Relaxed structures: KCl

One point defect at a time was put into KCl: Cl vacancy; O interstitial. The perfect cell has 32 atoms. Its lattice was held, and the atoms relaxed.

A neutral Cl vacancy in KCl (Fm-3m), 32-atom cell, spin-polarized, relaxed in PBE (VASP):
{"group": "Im-3m", "cell": {"a": 12.767}, "sites": [["Cl", "6b", 0, 0, 0.5], ["Cl", "24h", 0, 0.2501, 0.2501], ["K", "8c", 0.25, 0.25, 0.25], ["K", "12d", 0, 0.25, 0.5], ["K", "12e", 0, 0, 0.2522]]}

A neutral O interstitial in KCl (Fm-3m), 32-atom cell, relaxed in PBE (VASP):
{"group": "R3m", "cell": {"a": 18.055, "c": 11.056}, "sites": [["Cl", "3a", 0, 0, 0.3], ["Cl", "9b", 0.0851, 0.1703, 0.9048], ["Cl", "9b", 0.1668, 0.0834, 0.5778], ["Cl", "9b", 0.1692, 0.3384, 0.5816], ["Cl", "18c", 0.0016, 0.25, 0.2454], ["K", "3a", 0, 0, 0.7459], ["K", "9b", 0.0896, 0.1793, 0.4221], ["K", "9b", 0.1621, 0.081, 0.0758], ["K", "9b", 0.1669, 0.3337, 0.0758], ["K", "18c", 0.001, 0.2513, 0.7452], ["O", "3a", 0, 0, 0.1488]]}
